Relaxed structures: Sc3LaN

In Sc3LaN, every N atom was replaced by B or C. Each began in the structure of Sc3LaN, and the atoms and the lattice relaxed within its symmetry.

Sc3LaC (Pm-3m), relaxed in LDA (Quantum ESPRESSO):
{"group": "Pm-3m", "cell": {"a": 4.619}, "sites": [["C", "1b", 0.5, 0.5, 0.5], ["La", "1a", 0, 0, 0], ["Sc", "3c", 0, 0.5, 0.5]]}

Sc3LaB (Pm-3m), held on the lattice of Sc3LaN, relaxed in LDA (Quantum ESPRESSO):
{"group": "Pm-3m", "cell": {"a": 4.538}, "sites": [["B", "1b", 0.5, 0.5, 0.5], ["La", "1a", 0, 0, 0], ["Sc", "3c", 0, 0.5, 0.5]]}
